Relaxed structures: Sc12Al4PO23

A second P atom was put on O sites at different distances from the first, in P-doped Sc3AlO6. All runs used one cell of 40 atoms, in which the atoms and the lattice relaxed.

Sc12Al4PO23 (P1), spin-polarized, relaxed in HSE06:
40
Lattice="0.0695 -4.9378 -6.8187 4.3039 -2.6505 6.9088 -4.3252 -2.582 6.9473" pbc="T T T"
O 1.669 -5.271 -2.615
O -0.88 -6.514 -2.466
Al 0.081 -5.178 -1.386
O 0.982 -3.693 -0.679
O 0.74 -6.603 -0.494
O -1.571 -4.826 -0.476
O 2.866 -7.468 1.079
O -3.275 -6.38 1.232
O 0.574 -1.396 1.219
Sc 1.342 -3.314 1.334
Sc 0.878 -7.108 1.496
Sc -2.033 -4.689 1.485
Sc 3.587 -5.511 1.613
O 1.534 -5.218 2.222
Sc -2.141 -7.861 2.301
Sc -1.276 -1.608 2.272
O -0.851 -6.231 2.412
O -0.49 -3.612 2.363
Al 0.071 -5.04 3.536
P 3.33 -6.479 3.823
O -1.499 -4.876 4.668
Sc -3.549 -4.56 4.697
O 0.554 -6.453 4.797
O 0.92 -3.926 4.775
Sc 2.201 -2.297 4.801
Sc 1.453 -8.383 4.928
Sc -1.339 -6.757 5.59
O 3.426 -3.846 5.643
Sc -0.823 -3.143 5.695
O -2.869 -2.803 5.703
Sc 2.064 -5.396 5.818
O -0.517 -8.704 5.904
Al -4.286 -2.661 6.889
O -0.986 -6.301 7.569
O -0.654 -3.58 7.73
O 1.693 -5.312 7.781
Al 0.01 -5.108 8.729
O 0.614 -6.699 9.621
O -1.642 -4.927 9.726
O 1.01 -3.823 9.749

Sc12Al4PO23 (P1), spin-polarized, relaxed in PBEsol:
40
Lattice="0.0712 -4.9196 -6.8012 4.3103 -2.6392 6.8889 -4.3213 -2.5632 6.9239" pbc="T T T"
O 1.692 -5.243 -2.603
O -0.861 -6.455 -2.475
Al 0.101 -5.132 -1.384
O 0.993 -3.647 -0.677
O 0.752 -6.57 -0.49
O -1.565 -4.798 -0.474
O 2.868 -7.448 1.059
O -3.26 -6.352 1.22
O 0.577 -1.389 1.213
Sc 1.35 -3.292 1.334
Sc 0.886 -7.081 1.494
Sc -2.03 -4.665 1.479
Sc 3.596 -5.502 1.596
O 1.546 -5.193 2.223
Sc -2.133 -7.818 2.297
Sc -1.274 -1.594 2.258
O -0.844 -6.201 2.395
O -0.483 -3.584 2.356
Al 0.077 -5.011 3.527
P 3.292 -6.49 3.799
O -1.492 -4.844 4.65
Sc -3.541 -4.57 4.68
O 0.547 -6.419 4.789
O 0.924 -3.898 4.772
Sc 2.206 -2.286 4.794
Sc 1.462 -8.332 4.9
Sc -1.324 -6.725 5.579
O 3.436 -3.846 5.606
Sc -0.821 -3.116 5.682
O -2.858 -2.785 5.659
Sc 2.068 -5.38 5.796
O -0.505 -8.66 5.896
Al -4.273 -2.649 6.853
O -0.979 -6.269 7.546
O -0.658 -3.557 7.704
O 1.703 -5.291 7.764
Al 0.013 -5.088 8.707
O 0.608 -6.693 9.593
O -1.644 -4.902 9.701
O 1.01 -3.806 9.72

Sc12Al4PO23 (P1), spin-polarized, relaxed in r2SCAN:
40
Lattice="0.0688 -4.9447 -6.8195 4.3152 -2.6558 6.9114 -4.3308 -2.5848 6.9471" pbc="T T T"
O 1.672 -5.276 -2.613
O -0.872 -6.518 -2.468
Al 0.086 -5.183 -1.385
O 0.982 -3.693 -0.679
O 0.746 -6.607 -0.489
O -1.567 -4.837 -0.474
O 2.872 -7.486 1.074
O -3.279 -6.391 1.228
O 0.575 -1.397 1.214
Sc 1.345 -3.315 1.334
Sc 0.883 -7.12 1.499
Sc -2.037 -4.696 1.485
Sc 3.593 -5.522 1.607
O 1.536 -5.223 2.226
Sc -2.141 -7.87 2.304
Sc -1.278 -1.611 2.272
O -0.851 -6.238 2.414
O -0.49 -3.615 2.367
Al 0.073 -5.046 3.536
P 3.337 -6.494 3.821
O -1.496 -4.882 4.665
Sc -3.552 -4.575 4.696
O 0.555 -6.461 4.793
O 0.924 -3.932 4.775
Sc 2.206 -2.303 4.805
Sc 1.458 -8.395 4.929
Sc -1.334 -6.768 5.592
O 3.437 -3.854 5.643
Sc -0.823 -3.148 5.699
O -2.87 -2.805 5.702
Sc 2.073 -5.407 5.817
O -0.513 -8.716 5.916
Al -4.29 -2.666 6.887
O -0.98 -6.303 7.569
O -0.654 -3.589 7.733
O 1.698 -5.318 7.783
Al 0.013 -5.117 8.733
O 0.615 -6.708 9.623
O -1.64 -4.938 9.731
O 1.01 -3.834 9.755

Sc6Al2PO11 (P1), close pair, relaxed in HSE06:
40
Lattice="-0.0879 -4.9708 -7.0516 4.449 -2.5425 7.1556 -4.2484 -2.5304 7.035" pbc="T T T"
P -0.49 -6.222 -3.052
P -0.786 -4.065 -3.078
Al 0.034 -4.984 -1.064
O 1.06 -3.643 -0.565
O -1.668 -4.798 -0.51
O 0.671 -6.521 -0.432
O 2.827 -7.317 1.096
O -3.39 -6.346 1.132
O 0.587 -1.385 1.06
Sc -2.159 -4.708 1.444
Sc 1.364 -3.25 1.448
Sc 0.758 -7.023 1.543
Sc -1.384 -1.695 1.794
Sc 3.531 -5.496 1.864
O 1.474 -5.177 2.335
O -0.577 -3.603 2.288
Sc -2.322 -7.795 2.351
O -0.953 -6.158 2.403
Al 0.027 -4.964 3.582
O -2.183 -7.684 4.38
Sc 1.438 -8.318 4.848
O 0.621 -6.383 4.818
O -1.411 -4.79 4.807
Sc -3.444 -4.518 4.778
O 0.955 -3.839 4.885
Sc 2.268 -2.152 4.922
O -2.745 -2.719 5.718
Sc -1.186 -6.696 5.76
Sc 2.114 -5.346 5.842
O 3.531 -3.793 5.822
O -0.392 -8.658 5.939
Sc -0.724 -3.098 5.942
Al -4.181 -2.543 6.922
O -0.895 -6.281 7.821
O 1.651 -5.259 7.842
O -0.607 -3.49 7.932
Al 0.055 -5.027 8.928
O 0.694 -6.593 9.925
O -1.589 -4.841 9.908
O 1.125 -3.736 9.905

Sc6Al2PO11 (P1), close pair, relaxed in PBEsol:
40
Lattice="-0.1325 -4.9516 -7.0245 4.4622 -2.5402 7.1614 -4.1868 -2.5366 6.9915" pbc="T T T"
P -0.508 -6.264 -3.074
P -0.785 -4.096 -3.125
Al 0.14 -4.969 -1.144
O -1.615 -4.796 -0.56
O 1.046 -3.568 -0.538
O 0.671 -6.531 -0.426
O 2.798 -7.291 1.102
O -3.36 -6.328 1.08
O 0.591 -1.363 1.074
Sc -2.126 -4.71 1.392
Sc 1.352 -3.221 1.464
Sc 0.731 -7.013 1.551
Sc -1.385 -1.694 1.76
Sc 3.507 -5.481 1.864
O 1.467 -5.169 2.334
O -0.576 -3.599 2.278
Sc -2.396 -7.762 2.406
O -0.98 -6.163 2.441
Al 0.043 -4.954 3.582
O -2.282 -7.653 4.504
Sc -3.386 -4.527 4.734
Sc 1.478 -8.305 4.842
O 0.66 -6.38 4.805
O -1.365 -4.785 4.813
O 0.99 -3.843 4.885
Sc 2.279 -2.168 4.961
O -2.691 -2.725 5.66
Sc -1.129 -6.668 5.774
Sc 2.161 -5.36 5.83
O 3.548 -3.794 5.834
O -0.361 -8.632 5.914
Sc -0.683 -3.092 5.943
Al -4.113 -2.547 6.867
O -0.859 -6.263 7.809
O 1.681 -5.275 7.817
O -0.578 -3.486 7.921
Al 0.091 -5.016 8.92
O 0.729 -6.6 9.902
O -1.545 -4.802 9.907
O 1.173 -3.735 9.881

Sc6Al2PO11 (P1), close pair, relaxed in r2SCAN:
40
Lattice="-0.0864 -4.9797 -7.0548 4.4551 -2.5469 7.1578 -4.256 -2.5339 7.0385" pbc="T T T"
P -0.49 -6.224 -3.052
P -0.781 -4.07 -3.079
Al 0.023 -4.993 -1.054
O 1.057 -3.65 -0.57
O -1.68 -4.812 -0.508
O 0.679 -6.528 -0.432
O 2.833 -7.334 1.094
O -3.395 -6.362 1.131
O 0.589 -1.39 1.057
Sc -2.168 -4.718 1.449
Sc 1.367 -3.255 1.447
Sc 0.763 -7.039 1.543
Sc -1.385 -1.703 1.796
Sc 3.533 -5.507 1.86
Sc -2.321 -7.807 2.348
O 1.477 -5.187 2.336
O -0.577 -3.61 2.293
O -0.952 -6.167 2.401
Al 0.027 -4.972 3.58
O -2.17 -7.693 4.372
O 0.622 -6.39 4.81
O -1.413 -4.798 4.803
Sc -3.45 -4.53 4.781
Sc 1.439 -8.33 4.852
O 0.957 -3.844 4.879
Sc 2.274 -2.153 4.925
O -2.751 -2.723 5.724
Sc -1.185 -6.705 5.764
Sc 2.116 -5.35 5.843
O 3.536 -3.795 5.829
Sc -0.726 -3.102 5.941
O -0.393 -8.669 5.952
Al -4.189 -2.549 6.927
O -0.894 -6.287 7.823
O 1.647 -5.266 7.844
O -0.611 -3.498 7.934
Al 0.054 -5.036 8.934
O 0.693 -6.6 9.93
O -1.59 -4.855 9.914
O 1.119 -3.746 9.913

Sc6Al2PO11 (P1), middle pair, relaxed in HSE06:
40
Lattice="0.026 -5.1232 -6.8324 4.2958 -2.6722 6.8943 -4.3468 -2.6686 6.9263" pbc="T T T"
P -0.634 -3.779 -2.746
O 1.727 -5.539 -2.622
Al -0.049 -5.698 -1.589
P 0.419 -3.566 -0.828
O 0.699 -6.976 -0.577
O -1.696 -5.369 -0.552
O 2.853 -7.621 1.256
O -3.351 -6.606 1.289
Sc -2.029 -4.916 1.345
O 0.586 -1.4 1.327
Sc 0.83 -7.325 1.471
Sc 1.351 -3.375 1.548
Sc 3.556 -5.609 1.736
O 1.506 -5.398 2.223
Sc -1.326 -1.785 2.172
Sc -2.2 -8.109 2.291
O -0.549 -3.786 2.325
O -0.886 -6.442 2.368
Al 0.027 -5.214 3.496
O -0.998 -1.736 4.213
Sc -3.503 -4.331 4.539
O -1.507 -4.972 4.623
O 0.92 -4.018 4.663
O 0.521 -6.62 4.756
Sc 2.231 -2.327 4.808
Sc 1.319 -8.623 4.917
Sc -1.387 -6.954 5.529
Sc 2.052 -5.404 5.713
O 3.398 -3.714 5.675
Sc -0.828 -3.293 5.671
O -2.863 -2.819 5.747
O -0.56 -8.91 5.916
Al -4.301 -2.685 6.964
O -1.126 -6.506 7.534
O 1.648 -5.451 7.674
O -0.667 -3.684 7.701
Al -0.018 -5.221 8.616
O 0.586 -6.82 9.443
O -1.611 -5.085 9.707
O 0.998 -3.907 9.69

Sc6Al2PO11 (P1), middle pair, relaxed in PBEsol:
40
Lattice="0.026 -5.1093 -6.818 4.2841 -2.6655 6.8802 -4.3333 -2.661 6.9114" pbc="T T T"
P -0.624 -3.767 -2.765
O 1.721 -5.523 -2.606
Al -0.038 -5.678 -1.589
P 0.404 -3.536 -0.825
O 0.702 -6.964 -0.566
O -1.699 -5.329 -0.557
O 2.847 -7.606 1.263
O -3.328 -6.589 1.291
Sc -2.025 -4.898 1.344
O 0.588 -1.399 1.321
Sc 0.83 -7.309 1.473
Sc 1.348 -3.361 1.532
Sc 3.544 -5.592 1.71
O 1.509 -5.386 2.215
Sc -1.32 -1.783 2.17
Sc -2.189 -8.084 2.295
O -0.544 -3.771 2.321
O -0.885 -6.424 2.362
Al 0.032 -5.199 3.488
O -0.999 -1.738 4.205
Sc -3.494 -4.311 4.515
O -1.51 -4.961 4.616
O 0.522 -6.609 4.743
O 0.922 -4.011 4.661
Sc 2.219 -2.335 4.8
Sc 1.313 -8.598 4.902
Sc -1.385 -6.938 5.519
Sc 2.054 -5.413 5.706
O 3.391 -3.715 5.663
Sc -0.827 -3.289 5.667
O -2.849 -2.806 5.733
O -0.561 -8.883 5.922
Al -4.283 -2.682 6.952
O -1.12 -6.478 7.508
O 1.654 -5.435 7.665
O -0.677 -3.666 7.69
Al -0.02 -5.205 8.596
O 0.584 -6.812 9.41
O -1.611 -5.074 9.693
O 0.993 -3.894 9.671

Sc6Al2PO11 (P1), middle pair, relaxed in r2SCAN:
40
Lattice="0.0243 -5.1353 -6.8365 4.3027 -2.6739 6.896 -4.3525 -2.6715 6.9268" pbc="T T T"
P -0.625 -3.784 -2.752
O 1.725 -5.553 -2.623
Al -0.048 -5.709 -1.594
P 0.422 -3.573 -0.832
O 0.699 -6.987 -0.577
O -1.698 -5.38 -0.556
Al -4.283 -7.822 0.133
O 2.856 -7.637 1.257
O -3.356 -6.62 1.287
Sc -2.038 -4.926 1.344
O 0.587 -1.399 1.325
Sc 0.831 -7.34 1.471
Sc 1.352 -3.376 1.541
Sc 3.557 -5.615 1.73
O 1.505 -5.406 2.221
Sc -1.329 -1.792 2.172
Sc -2.201 -8.123 2.29
O -0.551 -3.792 2.325
O -0.889 -6.451 2.369
Al 0.026 -5.22 3.491
O -0.998 -1.737 4.213
Sc -3.507 -4.331 4.537
O -1.508 -4.978 4.618
O 0.525 -6.632 4.746
O 0.922 -4.025 4.657
Sc 2.231 -2.336 4.808
Sc 1.315 -8.638 4.915
Sc -1.386 -6.967 5.527
Sc 2.058 -5.416 5.71
O 3.403 -3.717 5.685
Sc -0.83 -3.299 5.675
O -2.866 -2.82 5.756
O -0.562 -8.924 5.928
O -1.119 -6.507 7.529
O 1.649 -5.455 7.674
O -0.671 -3.69 7.703
Al -0.019 -5.228 8.615
O 0.587 -6.827 9.44
O -1.609 -5.096 9.709
O 0.994 -3.917 9.694

Sc6Al2PO11 (P1), far pair, relaxed in HSE06:
40
Lattice="-0.092 -5.0326 -6.9576 4.5209 -2.5817 7.0671 -4.3325 -2.5808 6.9482" pbc="T T T"
P -0.93 -3.995 -3.156
O -0.958 -5.741 -2.907
O 1.793 -5.335 -2.466
Al 0.146 -5.095 -1.347
O -1.751 -4.817 -0.656
O 1.02 -3.715 -0.545
O 0.307 -6.577 -0.422
O 2.911 -7.573 1.099
O -3.385 -6.531 1.126
Sc -2.192 -4.793 1.325
O 0.645 -1.435 1.297
Sc 0.827 -7.193 1.418
Sc 1.37 -3.388 1.538
Sc 3.599 -5.626 1.63
O 1.487 -5.378 2.01
Sc -1.36 -1.74 2.083
O -0.688 -3.732 2.164
Sc -2.292 -7.941 2.347
O -0.986 -6.359 2.361
Al -0.125 -5.224 3.459
P 0.997 -3.615 4.499
O -1.544 -4.963 4.728
Sc -3.514 -4.653 4.684
O 0.522 -6.51 4.773
Sc 2.782 -2.145 4.835
Sc 1.481 -8.297 4.938
O -2.814 -2.724 5.615
Sc -1.303 -6.744 5.745
Sc 2.219 -5.379 5.835
O 3.751 -3.862 5.835
Sc -0.857 -3.113 5.991
O -0.381 -8.683 6.093
Al -4.194 -2.706 6.933
O -0.938 -6.329 7.727
O 1.754 -5.324 7.839
O -0.541 -3.616 7.859
Al 0.141 -5.134 8.821
O 0.682 -6.777 9.751
O -1.382 -4.795 9.816
O 1.248 -3.83 9.897

Sc6Al2PO11 (P1), far pair, relaxed in PBEsol:
40
Lattice="-0.1365 -5.0576 -6.9047 4.5201 -2.5435 7.0053 -4.297 -2.5748 6.8535" pbc="T T T"
P -1.018 -4.061 -3.161
O -0.977 -5.83 -2.911
O 1.744 -5.227 -2.473
Al 0.123 -5.067 -1.332
O 0.502 -6.638 -0.568
O -1.711 -4.897 -0.643
O 0.975 -3.663 -0.534
O 2.872 -7.58 1.075
O -3.395 -6.542 1.088
Sc -2.216 -4.808 1.314
O 0.65 -1.432 1.303
Sc 0.828 -7.218 1.365
Sc 3.558 -5.61 1.579
Sc 1.369 -3.358 1.568
O 1.455 -5.392 1.924
O -0.699 -3.738 2.138
Sc -1.346 -1.76 2.053
Sc -2.291 -7.941 2.288
O -0.992 -6.362 2.259
Al -0.134 -5.242 3.372
P 1.083 -3.699 4.368
Sc -3.517 -4.639 4.624
O 0.493 -6.508 4.704
O -1.531 -4.913 4.654
Sc 1.454 -8.28 4.851
Sc 2.607 -2.035 4.943
O -2.787 -2.716 5.524
Sc -1.306 -6.687 5.681
Sc 2.257 -5.382 5.784
O 3.721 -3.828 5.807
Sc -0.797 -3.081 5.831
O -0.422 -8.637 6.049
Al -4.151 -2.707 6.844
O -0.95 -6.273 7.66
O -0.527 -3.577 7.716
O 1.752 -5.317 7.757
Al 0.139 -5.094 8.752
O 0.665 -6.771 9.644
O -1.348 -4.705 9.788
O 1.261 -3.787 9.774

Sc6Al2PO11 (P1), far pair, relaxed in r2SCAN:
40
Lattice="-0.1237 -5.0666 -6.94 4.5351 -2.5635 7.0437 -4.3211 -2.585 6.9011" pbc="T T T"
P -0.97 -4.049 -3.164
O -0.972 -5.81 -2.917
O 1.76 -5.287 -2.472
Al 0.129 -5.094 -1.338
O -1.724 -4.89 -0.65
O 0.436 -6.632 -0.515
O 0.988 -3.704 -0.535
O 2.898 -7.603 1.084
O -3.402 -6.563 1.095
Sc -2.217 -4.82 1.316
O 0.653 -1.437 1.298
Sc 0.831 -7.23 1.387
Sc 3.583 -5.633 1.604
Sc 1.368 -3.384 1.553
O 1.469 -5.404 1.96
Sc -1.357 -1.76 2.062
O -0.702 -3.753 2.151
Sc -2.296 -7.968 2.314
O -0.991 -6.381 2.303
Al -0.141 -5.253 3.412
P 1.041 -3.682 4.425
O 0.503 -6.533 4.729
O -1.546 -4.957 4.68
Sc -3.527 -4.651 4.65
Sc 1.463 -8.317 4.891
Sc 2.672 -2.083 4.919
O -2.806 -2.726 5.573
Sc -1.311 -6.731 5.715
Sc 2.247 -5.395 5.808
O 3.746 -3.846 5.835
Sc -0.819 -3.093 5.907
O -0.408 -8.684 6.079
Al -4.177 -2.714 6.891
O -0.946 -6.307 7.702
O 1.752 -5.333 7.796
O -0.529 -3.604 7.787
Al 0.142 -5.122 8.794
O 0.678 -6.781 9.7
O -1.345 -4.746 9.827
O 1.265 -3.818 9.838
